Relaxed structures: BaNbO3

The amount of Mn in BaNbO3 was varied, by putting it in place of one Nb atom in cells of 40 and 20 atoms. In each cell the atoms and the lattice relaxed.

BaNbO3 (Pm-3m), relaxed in r2SCAN+rVV10:
{"group": "Pm-3m", "cell": {"a": 4.088}, "sites": [["Ba", "1a", 0, 0, 0], ["Nb", "1b", 0.5, 0.5, 0.5], ["O", "3c", 0, 0.5, 0.5]]}

Mn substituting for Nb in BaNbO3 (Pm-3m), 12.5% Mn, spin-polarized, relaxed in r2SCAN:
{"group": "Pm-3m", "cell": {"a": 8.211}, "sites": [["Ba", "8g", 0.2458, 0.2458, 0.2458], ["Mn", "1a", 0, 0, 0], ["Nb", "1b", 0.5, 0.5, 0.5], ["Nb", "3c", 0, 0.5, 0.5], ["Nb", "3d", 0, 0, 0.5], ["O", "6e", 0, 0, 0.2616], ["O", "6f", 0.2508, 0.5, 0.5], ["O", "12h", 0, 0.2518, 0.5]]}

Mn substituting for Nb in BaNbO3 (Pm-3m), 12.5% Mn, spin-polarized, relaxed in PBEsol:
{"group": "Pm-3m", "cell": {"a": 8.144}, "sites": [["Ba", "8g", 0.2452, 0.2452, 0.2452], ["Mn", "1a", 0, 0, 0], ["Nb", "1b", 0.5, 0.5, 0.5], ["Nb", "3c", 0, 0.5, 0.5], ["Nb", "3d", 0, 0, 0.5], ["O", "6e", 0, 0, 0.258], ["O", "6f", 0.2503, 0.5, 0.5], ["O", "12h", 0, 0.2511, 0.5]]}

Mn substituting for Nb in BaNbO3 (Pm-3m), 12.5% Mn, spin-polarized, relaxed in r2SCAN+rVV10:
{"group": "Pm-3m", "cell": {"a": 8.186}, "sites": [["Ba", "8g", 0.2457, 0.2457, 0.2457], ["Mn", "1a", 0, 0, 0], ["Nb", "1b", 0.5, 0.5, 0.5], ["Nb", "3c", 0, 0.5, 0.5], ["Nb", "3d", 0, 0, 0.5], ["O", "6e", 0, 0, 0.2609], ["O", "6f", 0.2506, 0.5, 0.5], ["O", "12h", 0, 0.2516, 0.5]]}

Mn substituting for Nb in BaNbO3 (Pm-3m), 12.5% Mn, spin-polarized, relaxed in HSE06 (doubtful: the cells may be in different spin or electronic states, so their differences needn't come from the stated change):
{"group": "Pm-3m", "cell": {"a": 8.203}, "sites": [["Ba", "8g", 0.2479, 0.2479, 0.2479], ["Mn", "1a", 0, 0, 0], ["Nb", "1b", 0.5, 0.5, 0.5], ["Nb", "3c", 0, 0.5, 0.5], ["Nb", "3d", 0, 0, 0.5], ["O", "6e", 0, 0, 0.2648], ["O", "6f", 0.2506, 0.5, 0.5], ["O", "12h", 0, 0.2567, 0.5]]}

Mn substituting for Nb in BaNbO3 (Pm-3m), 25% Mn, spin-polarized, relaxed in r2SCAN:
{"group": "Im-3m", "cell": {"a": 8.231}, "sites": [["Ba", "8c", 0.25, 0.25, 0.25], ["Mn", "2a", 0, 0, 0], ["Nb", "6b", 0, 0, 0.5], ["O", "12d", 0, 0.25, 0.5], ["O", "12e", 0, 0, 0.2632]]}

Mn substituting for Nb in BaNbO3 (Pm-3m), 25% Mn, spin-polarized, relaxed in PBEsol:
{"group": "Im-3m", "cell": {"a": 8.149}, "sites": [["Ba", "8c", 0.25, 0.25, 0.25], ["Mn", "2a", 0, 0, 0], ["Nb", "6b", 0, 0, 0.5], ["O", "12d", 0, 0.25, 0.5], ["O", "12e", 0, 0, 0.2594]]}

Mn substituting for Nb in BaNbO3 (Pm-3m), 25% Mn, spin-polarized, relaxed in r2SCAN+rVV10:
{"group": "Im-3m", "cell": {"a": 8.204}, "sites": [["Ba", "8c", 0.25, 0.25, 0.25], ["Mn", "2a", 0, 0, 0], ["Nb", "6b", 0, 0, 0.5], ["O", "12d", 0, 0.25, 0.5], ["O", "12e", 0, 0, 0.2626]]}

Mn substituting for Nb in BaNbO3 (Pm-3m), 25% Mn, spin-polarized, relaxed in HSE06:
{"group": "Im-3m", "cell": {"a": 8.211}, "sites": [["Ba", "8c", 0.25, 0.25, 0.25], ["Mn", "2a", 0, 0, 0], ["Nb", "6b", 0, 0, 0.5], ["O", "12d", 0, 0.25, 0.5], ["O", "12e", 0, 0, 0.2646]]}
